Relaxed structures: VSe2

In VSe2, the spins of the V atoms were started parallel, alternating in sign from one plane of V to the next, or absent. The atoms, the lattice and the sizes of the moments relaxed in each state.

VSe2 (P-3m1), spins ferromagnetic, relaxed in rev-vdW-DF2 (VASP):
{"group": "P-3m1", "cell": {"a": 3.326, "c": 6.152}, "sites": [["Se", "2d", "1/3", "2/3", 0.2556], ["V", "1a", 0, 0, 0]]}

VSe2 (P-3m1), spins ferromagnetic, relaxed in LDA (GPAW):
{"group": "P-3m1", "cell": {"a": 3.259, "c": 5.923}, "sites": [["Se", "2d", "1/3", "2/3", 0.2626], ["V", "1a", 0, 0, 0]]}

VSe2 (P-3m1), spins ferromagnetic, relaxed in r2SCAN+D3(BJ) (VASP) (doubtful):
{"group": "P-3m1", "cell": {"a": 3.402, "c": 6.081}, "sites": [["Se", "2d", "1/3", "2/3", 0.2517], ["V", "1a", 0, 0, 0]]}

VSe2 (P-3m1), spins alternating (0001) planes, relaxed in rev-vdW-DF2 (VASP):
{"group": "P-3m1", "cell": {"a": 3.325, "c": 6.152}, "sites": [["Se", "2d", "1/3", "2/3", 0.2557], ["V", "1a", 0, 0, 0]]}

VSe2 (started in P-3m1), spins alternating (10-10) planes, relaxed in rev-vdW-DF2 (VASP):
{"group": "C2/m", "cell": {"a": 5.751, "b": 3.322, "c": 6.151, "beta": 90.06}, "sites": [["Se", "4i", 0.1665, 0.5, 0.7441], ["V", "2a", 0, 0, 0]]}

VSe2 (started in P-3m1), spins alternating (10-11) planes, relaxed in rev-vdW-DF2 (VASP):
{"group": "C2/m", "cell": {"a": 5.751, "b": 3.322, "c": 6.152, "beta": 90.05}, "sites": [["Se", "4i", 0.1664, 0.5, 0.7442], ["V", "2a", 0, 0, 0]]}

VSe2 (P-3m1), no spin, relaxed in rev-vdW-DF2 (VASP):
{"group": "P-3m1", "cell": {"a": 3.321, "c": 6.15}, "sites": [["Se", "2d", "1/3", "2/3", 0.2559], ["V", "1a", 0, 0, 0]]}

VSe2 (P-3m1), no spin, relaxed in LDA (GPAW):
{"group": "P-3m1", "cell": {"a": 3.259, "c": 5.923}, "sites": [["Se", "2d", "1/3", "2/3", 0.2626], ["V", "1a", 0, 0, 0]]}

VSe2 (P-3m1), no spin, relaxed in r2SCAN+D3(BJ) (VASP):
{"group": "P-3m1", "cell": {"a": 3.326, "c": 6.164}, "sites": [["Se", "2d", "1/3", "2/3", 0.2516], ["V", "1a", 0, 0, 0]]}
